Relaxed structures: HfMoSi

Shear strain was applied to HfMoSi between [100] and [010]. The strain is the decrease of the right angle between them, in hundredths of a radian. Indices refer to the conventional cell of the ordered crystal (Pnma). Only the atoms relaxed in the strained cells.

HfMoSi (Pnma), +1.12% shear strain between [100] and [010], relaxed in PBEsol (GPAW):
{"group": "P2_1/c", "cell": {"a": 3.461, "b": 8.14, "c": 6.909, "beta": 90.64}, "sites": [["Hf", "4e", 0.2493, 0.667, 0.9559], ["Mo", "4e", 0.251, 0.0628, 0.8669], ["Si", "4e", 0.2503, 0.1373, 0.2437]]}

HfMoSi (Pnma), +2.25% shear strain between [100] and [010], relaxed in PBEsol (GPAW):
{"group": "P2_1/c", "cell": {"a": 3.462, "b": 8.14, "c": 6.91, "beta": 91.29}, "sites": [["Hf", "4e", 0.2486, 0.667, 0.9559], ["Mo", "4e", 0.2519, 0.0629, 0.8668], ["Si", "4e", 0.2505, 0.1372, 0.2435]]}

HfMoSi (Pnma), +3.38% shear strain between [100] and [010], relaxed in PBEsol (GPAW):
{"group": "P2_1/c", "cell": {"a": 3.462, "b": 8.14, "c": 6.91, "beta": 91.94}, "sites": [["Hf", "4e", 0.248, 0.667, 0.956], ["Mo", "4e", 0.2529, 0.0631, 0.8667], ["Si", "4e", 0.2508, 0.1371, 0.2433]]}
